Crystal record: TaW2MoSi8 (Pmmm)

The starting structure is that of WMoSi4 (P4/mmm), with 1/2 of the Mo replaced by Ta in one ordered arrangement.

The geometry is from r2SCAN (our DFT code, 500 eV cutoff) under symmetry constraints. Values from the hybrid HSE06 (our DFT code) follow a separate relaxation.

Computing times, on virtual CPUs of a shared AMD EPYC server
Method | k-points | One run
r2SCAN (our DFT code) | 9×5×4 | 44 s on 1 CPU
rMS-RPBEl (VASP) | 9×5×4 | not given
r2SCAN+D3(BJ) (our DFT code) | 9×5×4 | 2.9 min on 1 CPU
HSE06 (our DFT code) | 9×5×4 | 58 s on 4 CPUs
One run is the wall time to compute the 12-atom cell from scratch, at fixed geometry with those k-points, plus any analysis of its bands, orbitals and charges, which differs between methods.

The resistivity is only the part that phonons cause in a perfect, ordered crystal, by the Boltzmann equation with harmonic phonons and no thermal expansion. In tests, half of 74 compounds measured 1.1 to 2 times r2SCAN's value, or 1.2 to 2.1 times PBEsol's, in part from their defects. A quarter measured more, carbides often several times as much, and a few about a third less than was computed. Spin-orbit coupling is left out, and can matter with Ta or W: in tests with Ta, W, Re, Ir and Pt, leaving it out put the resistivity 4 to 36% low. The mean over directions is the inverse of the mean conductivity, and is near a polycrystal's value. HSE06 tends to make a metal's bands too wide and its moments too large, so a GGA is often nearer to measurement.

The crystal is orthorhombic (Pmmm). Its primitive cell in POSCAR format:
TaW2MoSi8
1.0
3.2168 0 0
0 6.4489 0
0 0 7.8981
Si Mo Ta W
8 1 1 2
Direct
0.5 0.2456 0.1676
0 0 0.665
0 0 0.335
0.5 0.2456 0.8324
0.5 0.7544 0.1676
0 0.5 0.664
0 0.5 0.336
0.5 0.7544 0.8324
0 0 0
0 0.5 0
0.5 0.2481 0.5
0.5 0.7519 0.5

Property | Method and value
Formation energy (eV/atom) | r2SCAN gives −0.364, HSE06 gives −0.426
Volume per atom (Å³) | r2SCAN gives 13.65, HSE06 gives 13.59
Resistivity from phonons at 300 K (mean over directions), in μΩ cm | r2SCAN gives 24.3

It has no band gap in r2SCAN, and the states at the Fermi level are mainly W d, Ta d and Mo d. It has none in HSE06 either.

At 0 K, r2SCAN finds no imaginary vibration in a supercell of 192 atoms.